Relaxed structures: MnB2

In MnB2, one Mn atom in 8 was replaced by Be, Y or Lu. All runs used one cell of 24 atoms, in which the atoms and the lattice relaxed.

MnB2 (P6/mmm), spin-polarized, relaxed in vdW-DF2 (VASP):
{"group": "P6/mmm", "cell": {"a": 2.995, "c": 3.081}, "sites": [["B", "2d", "1/3", "2/3", 0.5], ["Mn", "1a", 0, 0, 0]]}

MnB2 (P6/mmm), spin-polarized, relaxed in HSEsol (our DFT code):
{"group": "P6/mmm", "cell": {"a": 3.013, "c": 3.059}, "sites": [["B", "2d", "1/3", "2/3", 0.5], ["Mn", "1a", 0, 0, 0]]}

Be substituting for Mn in MnB2 (P6/mmm), 1 in 8, spin-polarized, relaxed in r2SCAN (our DFT code):
{"group": "P6mm", "cell": {"a": 5.987, "c": 6.034}, "sites": [["B", "2b", "1/3", "2/3", 0.2522], ["B", "2b", "1/3", "2/3", 0.7544], ["B", "6e", 0.1656, 0.3311, 0.2448], ["B", "6e", 0.1657, 0.3314, 0.7587], ["Be", "1a", 0, 0, 0.9597], ["Mn", "1a", 0, 0, 0.4943], ["Mn", "3c", 0, 0.5, 0.0062], ["Mn", "3c", 0, 0.5, 0.5018]]}

Be substituting for Mn in MnB2 (P6/mmm), 1 in 8, spin-polarized, relaxed in PBEsol (our DFT code):
{"group": "P6mm", "cell": {"a": 5.95, "c": 5.757}, "sites": [["B", "2b", "1/3", "2/3", 0.2468], ["B", "2b", "1/3", "2/3", 0.7481], ["B", "6e", 0.1657, 0.3315, 0.7544], ["B", "6e", 0.1658, 0.3316, 0.2421], ["Be", "1a", 0, 0, 0.0364], ["Mn", "1a", 0, 0, 0.5111], ["Mn", "3c", 0, 0.5, 0.5016], ["Mn", "3c", 0, 0.5, 0.9888]]}

Be substituting for Mn in MnB2 (P6/mmm), 1 in 8, spin-polarized, relaxed in vdW-DF2 (VASP) (doubtful: this method may have relaxed the cell to another structure than the given one):
{"group": "P6mm", "cell": {"a": 5.992, "c": 6.176}, "sites": [["B", "2b", "1/3", "2/3", 0.2563], ["B", "2b", "1/3", "2/3", 0.7588], ["B", "6e", 0.1661, 0.3323, 0.2498], ["B", "6e", 0.1671, 0.3342, 0.7585], ["Be", "1a", 0, 0, 0.8849], ["Mn", "1a", 0, 0, 0.4692], ["Mn", "3c", 0, 0.5, 0.0269], ["Mn", "3c", 0, 0.5, 0.4993]]}

Be substituting for Mn in MnB2 (P6/mmm), 1 in 8, spin-polarized, relaxed in HSE06 (our DFT code):
{"group": "P6mm", "cell": {"a": 6.032, "c": 6.205}, "sites": [["B", "2b", "1/3", "2/3", 0.2505], ["B", "2b", "1/3", "2/3", 0.7552], ["B", "6e", 0.1652, 0.3305, 0.2435], ["B", "6e", 0.1653, 0.3307, 0.7598], ["Be", "1a", 0, 0, 0.9664], ["Mn", "1a", 0, 0, 0.4966], ["Mn", "3c", 0, 0.5, 0.0046], ["Mn", "3c", 0, 0.5, 0.5016]]}

Y substituting for Mn in MnB2 (P6/mmm), 1 in 8, spin-polarized, relaxed in r2SCAN (our DFT code):
{"group": "P6/mmm", "cell": {"a": 6.084, "c": 6.439}, "sites": [["B", "4h", "1/3", "2/3", 0.2588], ["B", "12o", 0.1689, 0.3379, 0.267], ["Mn", "1b", 0, 0, 0.5], ["Mn", "3f", 0, 0.5, 0], ["Mn", "3g", 0, 0.5, 0.5], ["Y", "1a", 0, 0, 0]]}

Y substituting for Mn in MnB2 (P6/mmm), 1 in 8, spin-polarized, relaxed in PBEsol (our DFT code):
{"group": "P6/mmm", "cell": {"a": 6.013, "c": 6.114}, "sites": [["B", "4h", "1/3", "2/3", 0.2569], ["B", "12o", 0.1696, 0.3393, 0.2667], ["Mn", "1b", 0, 0, 0.5], ["Mn", "3f", 0, 0.5, 0], ["Mn", "3g", 0, 0.5, 0.5], ["Y", "1a", 0, 0, 0]]}

Y substituting for Mn in MnB2 (P6/mmm), 1 in 8, spin-polarized, relaxed in vdW-DF2 (VASP):
{"group": "P6/mmm", "cell": {"a": 6.05, "c": 6.52}, "sites": [["B", "4h", "1/3", "2/3", 0.2589], ["B", "12o", 0.1697, 0.3394, 0.2661], ["Mn", "1b", 0, 0, 0.5], ["Mn", "3f", 0, 0.5, 0], ["Mn", "3g", 0, 0.5, 0.5], ["Y", "1a", 0, 0, 0]]}

Y substituting for Mn in MnB2 (P6/mmm), 1 in 8, spin-polarized, relaxed in HSE06 (our DFT code):
{"group": "P6/mmm", "cell": {"a": 6.125, "c": 6.62}, "sites": [["B", "4h", "1/3", "2/3", 0.2597], ["B", "12o", 0.1682, 0.3365, 0.2647], ["Mn", "1b", 0, 0, 0.5], ["Mn", "3f", 0, 0.5, 0], ["Mn", "3g", 0, 0.5, 0.5], ["Y", "1a", 0, 0, 0]]}

Y substituting for Mn in MnB2 (P6/mmm), 1 in 8, spin-polarized, relaxed in HSEsol (our DFT code):
{"group": "P6/mmm", "cell": {"a": 6.092, "c": 6.509}, "sites": [["B", "4h", "1/3", "2/3", 0.2598], ["B", "12o", 0.1683, 0.3367, 0.2655], ["Mn", "1b", 0, 0, 0.5], ["Mn", "3f", 0, 0.5, 0], ["Mn", "3g", 0, 0.5, 0.5], ["Y", "1a", 0, 0, 0]]}

Lu substituting for Mn in MnB2 (P6/mmm), 1 in 8, spin-polarized, relaxed in r2SCAN (our DFT code):
{"group": "P6/mmm", "cell": {"a": 6.063, "c": 6.337}, "sites": [["B", "4h", "1/3", "2/3", 0.2562], ["B", "12o", 0.1684, 0.3367, 0.2621], ["Lu", "1a", 0, 0, 0], ["Mn", "1b", 0, 0, 0.5], ["Mn", "3f", 0, 0.5, 0], ["Mn", "3g", 0, 0.5, 0.5]]}

Lu substituting for Mn in MnB2 (P6/mmm), 1 in 8, spin-polarized, relaxed in PBEsol (our DFT code):
{"group": "P6/mmm", "cell": {"a": 5.997, "c": 6.031}, "sites": [["B", "4h", "1/3", "2/3", 0.2556], ["B", "12o", 0.1691, 0.3382, 0.2619], ["Lu", "1a", 0, 0, 0], ["Mn", "1b", 0, 0, 0.5], ["Mn", "3f", 0, 0.5, 0], ["Mn", "3g", 0, 0.5, 0.5]]}

Lu substituting for Mn in MnB2 (P6/mmm), 1 in 8, spin-polarized, relaxed in vdW-DF2 (VASP):
{"group": "P6/mmm", "cell": {"a": 6.036, "c": 6.434}, "sites": [["B", "4h", "1/3", "2/3", 0.2566], ["B", "12o", 0.1693, 0.3386, 0.2615], ["Lu", "1a", 0, 0, 0], ["Mn", "1b", 0, 0, 0.5], ["Mn", "3f", 0, 0.5, 0], ["Mn", "3g", 0, 0.5, 0.5]]}

Lu substituting for Mn in MnB2 (P6/mmm), 1 in 8, spin-polarized, relaxed in HSE06 (our DFT code):
{"group": "P6/mmm", "cell": {"a": 6.108, "c": 6.549}, "sites": [["B", "4h", "1/3", "2/3", 0.2579], ["B", "12o", 0.1678, 0.3356, 0.2616], ["Lu", "1a", 0, 0, 0], ["Mn", "1b", 0, 0, 0.5], ["Mn", "3f", 0, 0.5, 0], ["Mn", "3g", 0, 0.5, 0.5]]}

Lu substituting for Mn in MnB2 (P6/mmm), 1 in 8, spin-polarized, relaxed in HSEsol (our DFT code):
{"group": "P6/mmm", "cell": {"a": 6.074, "c": 6.431}, "sites": [["B", "4h", "1/3", "2/3", 0.2577], ["B", "12o", 0.1679, 0.3358, 0.2619], ["Lu", "1a", 0, 0, 0], ["Mn", "1b", 0, 0, 0.5], ["Mn", "3f", 0, 0.5, 0], ["Mn", "3g", 0, 0.5, 0.5]]}
